Relaxed structures: SnGeO4

The amount of In in SnGeO4 was varied, by putting it in place of one Ge atom in cells of 60 and 24 atoms. In each cell the atoms and the lattice relaxed.

In substituting for Ge in SnGeO4 (I41/a), 25% In, spin-polarized, relaxed in PBE (doubtful):
24
Lattice="3.4897 5.4493 -0.0861 -3.4897 5.4493 0.0861 -0.1725 0 7.0539" pbc="T T T"
In 0 0.211 0
Sn 0 5.248 0
O -1.687 7.211 0.2
O -1.815 4.426 0.409
O 0.26 3.562 1.581
Ge -1.688 8.119 1.749
Sn -1.696 2.736 1.841
O 0.265 6.325 1.761
O -0.186 9.113 1.946
O -0.357 1.008 1.958
O -1.547 4.626 3.244
O -1.585 7.308 3.353
Ge -0.086 5.823 3.527
Sn -0.086 10.635 3.527
O 1.412 7.308 3.701
O 1.374 4.626 3.81
O 0.184 1.008 5.096
O 0.014 9.113 5.108
Sn 1.524 2.736 5.213
O -0.437 6.325 5.293
Ge 1.515 8.119 5.305
O -0.432 3.562 5.473
O 1.642 4.426 6.645
O 1.514 7.211 6.854
